Relaxed structures: ZrTiSe4

In ZrTiSe4, one Ti atom in 4 was replaced by Al, Sc or Ta. All runs used one cell of 24 atoms, in which the atoms and the lattice relaxed.

Al substituting for Ti in ZrTiSe4 (P2/m), 1 in 4, relaxed in r2SCAN+D3(BJ):
{"group": "C2/m", "cell": {"a": 12.036, "b": 14.731, "c": 8.76, "beta": 133.34}, "sites": [["Al", "2d", 0, 0.5, 0.5], ["Se", "4i", 0.0315, 0, 0.8217], ["Se", "4i", 0.0315, 0.5, 0.8226], ["Se", "8j", 0.0309, 0.2495, 0.8214], ["Se", "8j", 0.2012, 0.3742, 0.6544], ["Se", "8j", 0.2019, 0.1247, 0.6531], ["Ti", "2c", 0, 0, 0.5], ["Ti", "4h", 0, 0.2495, 0.5], ["Zr", "8j", 0.2481, 0.3752, 0.9974]]}

Al substituting for Ti in ZrTiSe4 (P2/m), 1 in 4, relaxed in rVV10:
{"group": "C2/m", "cell": {"a": 12.107, "b": 14.91, "c": 8.84, "beta": 133.16}, "sites": [["Al", "2d", 0, 0.5, 0.5], ["Se", "4i", 0.0299, 0, 0.8219], ["Se", "4i", 0.0308, 0.5, 0.8246], ["Se", "8j", 0.0294, 0.2496, 0.8219], ["Se", "8j", 0.2031, 0.3738, 0.6551], ["Se", "8j", 0.2036, 0.1247, 0.6532], ["Ti", "2c", 0, 0, 0.5], ["Ti", "4h", 0, 0.2487, 0.5], ["Zr", "8j", 0.2485, 0.3751, 0.9978]]}

Sc substituting for Ti in ZrTiSe4 (P2/m), 1 in 4, relaxed in r2SCAN+D3(BJ):
{"group": "C2/m", "cell": {"a": 12.043, "b": 14.818, "c": 8.787, "beta": 133.2}, "sites": [["Sc", "2d", 0, 0.5, 0.5], ["Se", "4i", 0.2002, 0, 0.164], ["Se", "4i", 0.2105, 0.5, 0.1793], ["Se", "8j", 0.0461, 0.3688, 0.3373], ["Se", "8j", 0.0481, 0.1245, 0.3476], ["Se", "8j", 0.2109, 0.2497, 0.1796], ["Ti", "2c", 0, 0, 0.5], ["Ti", "4h", 0, 0.2503, 0.5], ["Zr", "8j", 0.25, 0.1249, 0.0006]]}

Sc substituting for Ti in ZrTiSe4 (P2/m), 1 in 4, relaxed in rVV10:
{"group": "C2/m", "cell": {"a": 12.123, "b": 14.979, "c": 8.866, "beta": 133.09}, "sites": [["Sc", "2c", 0, 0, 0.5], ["Se", "4i", 0.1989, 0.5, 0.1644], ["Se", "4i", 0.2085, 0, 0.1789], ["Se", "8j", 0.0477, 0.1309, 0.3373], ["Se", "8j", 0.0496, 0.3755, 0.3474], ["Se", "8j", 0.209, 0.2504, 0.1792], ["Ti", "2d", 0, 0.5, 0.5], ["Ti", "4h", 0, 0.2498, 0.5], ["Zr", "8j", 0.2499, 0.1249, 0.9994]]}

Ta substituting for Ti in ZrTiSe4 (P2/m), 1 in 4, relaxed in r2SCAN+D3(BJ):
{"group": "C2/m", "cell": {"a": 12.239, "b": 14.617, "c": 8.807, "beta": 133.87}, "sites": [["Se", "4i", 0.0314, 0, 0.8213], ["Se", "4i", 0.0318, 0.5, 0.8231], ["Se", "8j", 0.0318, 0.2504, 0.8215], ["Se", "8j", 0.2024, 0.125, 0.655], ["Se", "8j", 0.2035, 0.375, 0.6551], ["Ta", "2d", 0, 0.5, 0.5], ["Ti", "2c", 0, 0, 0.5], ["Ti", "4h", 0, 0.2486, 0.5], ["Zr", "8j", 0.2474, 0.1256, 0.9962]]}

Ta substituting for Ti in ZrTiSe4 (P2/m), 1 in 4, relaxed in rVV10:
{"group": "C2/m", "cell": {"a": 12.294, "b": 14.785, "c": 8.879, "beta": 133.71}, "sites": [["Se", "4i", 0.0296, 0.5, 0.8215], ["Se", "4i", 0.0302, 0, 0.8238], ["Se", "8j", 0.0301, 0.2496, 0.8218], ["Se", "8j", 0.2046, 0.375, 0.6555], ["Se", "8j", 0.2057, 0.1252, 0.6556], ["Ta", "2c", 0, 0, 0.5], ["Ti", "2d", 0, 0.5, 0.5], ["Ti", "4h", 0, 0.2516, 0.5], ["Zr", "8j", 0.2473, 0.3744, 0.9962]]}
